Orthorhombic Mo2AsN from first principles

This crystal was derived from MoP (P-6m2) by making a 3 + 3 superlattice of P and As (10-10) planes, then replacing P by N.

Method
We optimised the atoms and lattice with plane-wave r2SCAN in VASP, keeping the symmetry. For comparison we relaxed it with PBEsol (Quantum ESPRESSO), the machine-learned potential MACE-MPA-0 and OFR2 (VASP).

Computing times, on virtual CPUs of a shared Intel Xeon server
Method | k-points | One run
r2SCAN (VASP) | 11×11×2 | not given
PBEsol (Quantum ESPRESSO) | 11×11×2 | 5.6 min on 8 CPUs
rSCAN (VASP) | 11×11×2 | not given
OFR2 (VASP) | 11×11×2 | not given
MACE-MPA-0 | n/a | under 1 s on 1 CPU
PBEsol+DMFT (w2dynamics) | 12×12×2 | not given
One run is the wall time to compute the 12-atom cell from scratch, at fixed geometry with those k-points, plus any analysis of its bands, orbitals and charges, which differs between methods. DMFT's k-points and times are for primitive cells, which can have fewer atoms, and one run covers its bands and all the iterations of its loop.

OFR2 is an orbital-free form of r2SCAN, made for metals, which takes the density's Laplacian in place of the kinetic energy density. The density of states is a broadened average over interpolated bands, and can be 20% or more from the value at the Fermi level itself.

Structure
data_Mo2AsN
_symmetry_space_group_name_H-M 'Pmm2'
_symmetry_Int_Tables_number 25
_cell_length_a 2.993
_cell_length_b 3.06
_cell_length_c 17.274
_cell_angle_alpha 90
_cell_angle_beta 90
_cell_angle_gamma 90
loop_
_atom_site_label
_atom_site_fract_x
_atom_site_fract_y
_atom_site_fract_z
As1 0.5 0.5 0.9674
N1 0.5 0.5 0.2766
As2 0.5 0.5 0.5792
N2 0.5 0 0.1385
N3 0.5 0 0.4172
As3 0.5 0 0.7747
Mo1 0 0 0.0469
Mo2 0 0 0.3252
Mo3 0 0 0.6569
Mo4 0 0.5 0.1825
Mo5 0 0.5 0.4549
Mo6 0 0.5 0.8466

Properties
Property | Method and value
Formation energy (eV/atom) | r2SCAN gives −0.132, PBEsol gives −0.188, MACE-MPA-0 gives −0.090, OFR2 gives −0.191
Volume per atom (Å³) | r2SCAN gives 13.19, PBEsol gives 12.91, MACE-MPA-0 gives 13.14, OFR2 gives 13.07
Bulk modulus (GPa) | MACE-MPA-0 gives 224
Density of states within 0.4 eV of E_F (states/eV per atom) | r2SCAN gives 0.59, PBEsol gives 0.60, OFR2 gives 0.62

It has no band gap in r2SCAN, and the states at the Fermi level are mainly Mo d. Dynamical mean-field theory (PBEsol+DMFT in w2dynamics; U = 3.7 eV and J = 0.53 eV on Mo d; a static U of 2 eV on As p and 6 eV on N p) describes the paramagnet at 600 K. Such results depend on U and J, and some true Mott insulators stay metals. The paramagnet is a Fermi liquid. It has a mass enhancement of 1.1 and no large unscreened d moment.

Stability
At 0 K, MACE-MPA-0 finds it unstable, with imaginary vibration in a supercell of 48 atoms (down to 63i cm⁻¹).